ZnGe2O5 (P-1)

ZnGe2O5 was built from CaGe2O5 (P-1) by replacing Ca by Mg, then replacing Mg by Zn.

Method
r2SCAN: meta-GGA DFT (VASP), gave the structure
HSE06@PBE: hybrid DFT (GPAW), at the r2SCAN geometry
PBEsol: plane-wave DFT (VASP), relaxed for itself

Computing times, on virtual CPUs of a shared server
Method | k-points | One run
r2SCAN (VASP) | 6×6×4 | not given
PBEsol (VASP) | 6×6×4 | not given
LAK (VASP) | 6×6×4 | not given
HSE06@PBE (GPAW) | 3×3×3 | 4.3 min on 6 CPUs
One run is the wall time to compute the 16-atom cell from scratch, at fixed geometry with those k-points, plus any analysis of its bands, orbitals and charges, which differs between methods.

Structure
The crystal is triclinic (P-1). Its primitive cell in POSCAR format:
ZnGe2O5
1.0
5.1353 -0.1477 -0.0142
-1.6638 5.1851 -0.0509
-1.2925 -2.2693 6.3603
O Zn Ge
10 2 4
Direct
0.8809 0.0464 0.2442
0.3869 0.1887 0.5114
0.1191 0.9536 0.7558
0.6131 0.8113 0.4886
0.277 0.8495 0.0799
0.723 0.1505 0.9201
0.3134 0.3567 0.1269
0.9936 0.3522 0.646
0.0064 0.6478 0.354
0.6866 0.6433 0.8731
0.6582 0.2823 0.2249
0.3418 0.7177 0.7751
0.314 0.6812 0.2657
0 0 0.5
0.686 0.3188 0.7343
0 0 0

Zn has 5 O at 1.99 to 2.31 Å.

Stability
At 0 K, the machine-learned potential SevenNet-0 finds no imaginary vibration in a supercell of 64 atoms.

Properties
Property | r2SCAN | HSE06@PBE | PBEsol
Band gap (eV) | 2.76 | 4.00 | 2.03
Formation energy (eV/atom) | −1.777 | n/a | −1.673
Volume per atom (Å³) | 10.44 | n/a | 10.45
Harmonic-mean electron mass (m_e) | 0.276 | n/a | 0.253
Harmonic-mean hole mass (m_e) | 2.67 | n/a | 2.56

In r2SCAN the gap is indirect; the valence edge is mainly O p; the conduction edge is mainly Ge s and O s.